TiMnO4 (P21/c)

The starting structure is a calculated one from the Alexandria database (agm005820599).

How was it computed?
We optimised the atoms and lattice with plane-wave r2SCAN in VASP, keeping the symmetry. We then ran the hybrid HSE06 (VASP) on the result. For comparison we relaxed it with PBEsol (Quantum ESPRESSO).

Computing times, on virtual CPUs of a shared Intel Xeon server
Method | k-points | One run
r2SCAN (VASP) | 5×6×5 | not given
PBEsol (Quantum ESPRESSO) | 5×6×5 | 5.5 min on 8 CPUs
TPSS (VASP) | 5×6×5 | not given
HSE06 (VASP) | 3×3×3 | not given
PBEsol+DMFT (w2dynamics) | 8×8×8 | not given
One run is the wall time to compute the 12-atom cell from scratch, at fixed geometry with those k-points, plus any analysis of its bands, orbitals and charges, which differs between methods. DMFT's k-points and times are for primitive cells, which can have fewer atoms, and one run covers its bands and all the iterations of its loop.

The formation energy's elemental references include antiferromagnetic fcc Mn. Bulk TiMnO4 was computed with one antiparallel order, which can lower its symmetry. At its relaxed geometry under PBEsol, the parallel order ends about 35 meV per magnetic atom higher, and no other order was tried. That test may not hold for r2SCAN, which finds much larger moments.

Where are the atoms?
The crystal is monoclinic (P21/c). Its primitive cell in fractional coordinates:
a, b, c = 5.362, 4.509, 5.344 Å; α, β, γ = 90°, 114.02°, 90°
O 0.1459 0.201 0.3433
O 0.8541 0.799 0.6567
O 0.8541 0.701 0.1567
O 0.1459 0.299 0.8433
O 0.342 0.6855 0.6443
O 0.658 0.3145 0.3557
O 0.658 0.1855 0.8557
O 0.342 0.8145 0.1443
Ti 0.5 0 0.5
Ti 0.5 0.5 0
Mn 0 0 0
Mn 0 0.5 0.5

What does the calculation predict?
Method | Band gap (eV) | Formation energy (eV/atom) | Volume per atom (Å³) | Harmonic-mean electron mass (m_e)
r2SCAN | 1.04 | −2.680 | 9.84 | 0.623
HSE06 | 2.09 | n/a | n/a | n/a
PBEsol | 0.50 | −2.434 | 9.72 | 0.606

In r2SCAN the gap is indirect; the conduction edge is mainly Mn d and Ti d. Dynamical mean-field theory (PBEsol+DMFT in w2dynamics; U = 6.8 eV and J = 0.76 eV on Mn d; a static U of 8 eV on O p) describes the paramagnet at 600 K. Such results depend on U and J, and a gap is typically 0.6 eV off. The paramagnet is an insulator, whose states are 55% Mn d just below the gap and 59% just above. It has a gap of about 1.7 eV and unscreened d moments of up to 2.9 μB.

What is known of its stability?
At 0 K, the machine-learned potential SevenNet-0 finds no imaginary vibration at the zone centre.